Relaxed structures: PdAu2Ag

The amount of Mg in PdAu2Ag was varied, by putting it in place of one Au atom (next to 2 Ag, 6 Au and 4 Pd) in cells of 32, 16 and 8 atoms. In each cell the atoms and the lattice relaxed.

Mg substituting for Au (next to 2 Ag, 6 Au and 4 Pd) in PdAu2Ag (P2/m), 6.25% Mg, relaxed in PBEsol (VASP):
{"group": "C2/m", "cell": {"a": 11.434, "b": 11.542, "c": 9.69, "beta": 125.92}, "sites": [["Ag", "4e", 0.25, 0.25, 0], ["Ag", "4f", 0.25, 0.25, 0.5], ["Ag", "4i", 0.2495, 0.5, 0], ["Ag", "4i", 0.2498, 0, 0.4997], ["Au", "2b", 0, 0.5, 0], ["Au", "2c", 0, 0, 0.5], ["Au", "2d", 0, 0.5, 0.5], ["Au", "4g", 0, 0.2479, 0], ["Au", "4h", 0, 0.25, 0.5], ["Au", "8j", 0.2487, 0.1238, 0.2484], ["Au", "8j", 0.2498, 0.3747, 0.2498], ["Mg", "2a", 0, 0, 0], ["Pd", "8j", 0.0001, 0.3748, 0.2496], ["Pd", "8j", 0.0003, 0.1241, 0.7516]]}

Mg substituting for Au (next to 2 Ag, 6 Au and 4 Pd) in PdAu2Ag (P2/m), 12.5% Mg, relaxed in PBEsol (VASP):
{"group": "C2/m", "cell": {"a": 11.419, "b": 5.723, "c": 7.917, "beta": 90.46}, "sites": [["Ag", "2a", 0, 0, 0], ["Ag", "2b", 0, 0.5, 0], ["Ag", "4i", 0.2496, 0.5, 0.5001], ["Au", "2d", 0, 0.5, 0.5], ["Au", "4i", 0.2486, 0, 0.9997], ["Au", "8j", 0.1244, 0.2488, 0.2518], ["Mg", "2c", 0, 0, 0.5], ["Pd", "8j", 0.1244, 0.2488, 0.7479]]}

Mg substituting for Au (next to 2 Ag, 6 Au and 4 Pd) in PdAu2Ag (P2/m), 25% Mg, relaxed in PBEsol (VASP):
8
Lattice="-4.8675 2.8603 -0.078 4.8675 2.8603 0.078 1.5771 -2.8603 -4.6057" pbc="T T T"
Mg 0.789 -1.43 -2.303
Pd -1.645 0 -2.342
Pd 3.222 0 -2.264
Au 0.789 1.43 -2.303
Au 0 0 0
Ag -2.434 1.43 -0.039
Ag 2.434 1.43 0.039
Au 0 2.86 0
